Relaxed structures: PbGe3Te4

One point defect at a time was put into PbGe3Te4: Pb-on-Te antisite (site 2 of 3); Ge-on-Te antisite (site 3 of 3). The perfect cell has 24 atoms. Its lattice was held, and the atoms relaxed.

PbGe3Te4 (Cm), relaxed in PBEsol (GPAW):
{"group": "Cm", "cell": {"a": 12.162, "b": 8.543, "c": 4.303, "beta": 91.06}, "sites": [["Ge", "2a", 0.0031, 0, 0.985], ["Ge", "4b", 0.2461, 0.248, 0.5128], ["Pb", "2a", 0.003, 0.5, 0.9832], ["Te", "2a", 0.2501, 0, 0.9581], ["Te", "2a", 0.2672, 0.5, 0.9542], ["Te", "4b", 0.0133, 0.2324, 0.4629]]}

A neutral Pb-on-Te antisite (site 2 of 3) in PbGe3Te4 (Cm), 24-atom cell, relaxed in PBEsol (GPAW):
24
Lattice="0 8.5431 0 -6.2691 4.2715 4.1436 5.6992 4.2715 8.7537" pbc="T T T"
Pb -0.041 4.24 0.079
Ge -0.071 8.559 0.072
Ge -3.087 2.111 2.052
Te -0.234 2.025 2.313
Te -0.269 6.562 2.277
Ge -0.208 8.489 4.318
Te -3.469 4.274 4.395
Te -3.239 8.531 4.421
Pb -0.236 4.312 4.467
Te 2.856 4.269 4.535
Te 2.637 8.576 4.543
Ge -3.245 6.309 6.306
Ge -3.267 10.614 6.332
Ge 2.698 6.343 6.403
Ge 2.804 10.682 6.483
Pb -0.352 6.663 6.582
Te -0.445 10.501 6.622
Pb -0.435 12.826 8.586
Ge -0.404 8.508 8.711
Te 2.436 8.578 8.905
Te 2.648 12.853 8.865
Ge 2.551 10.695 10.792
Te -0.62 10.586 10.869
Te -0.635 15.113 10.923

A neutral Ge-on-Te antisite (site 3 of 3) in PbGe3Te4 (Cm), 24-atom cell, relaxed in PBEsol (GPAW):
24
Lattice="0 8.5431 0 -6.2691 4.2715 4.1436 5.6992 4.2715 8.7537" pbc="T T T"
Ge 0.045 8.543 0.119
Te -0.29 2 2.32
Te -0.29 6.544 2.32
Te -3.374 4.272 4.444
Pb 0.065 4.272 4.392
Te -3.279 8.543 4.405
Ge -0.243 8.543 4.386
Te 2.612 8.543 4.612
Ge 2.8 6.188 6.281
Ge 2.8 10.899 6.281
Ge -3.281 6.585 6.437
Ge -3.281 10.501 6.437
Te -0.46 6.55 6.604
Te -0.46 10.536 6.604
Ge -3.296 8.543 8.573
Ge -0.555 8.543 8.63
Pb -0.422 12.815 8.711
Pb 5.577 8.543 8.828
Te 2.387 8.543 8.865
Te 2.639 12.815 8.85
Ge 2.563 6.472 10.795
Ge 2.563 10.614 10.795
Te -0.659 10.505 10.909
Te -0.659 15.124 10.909
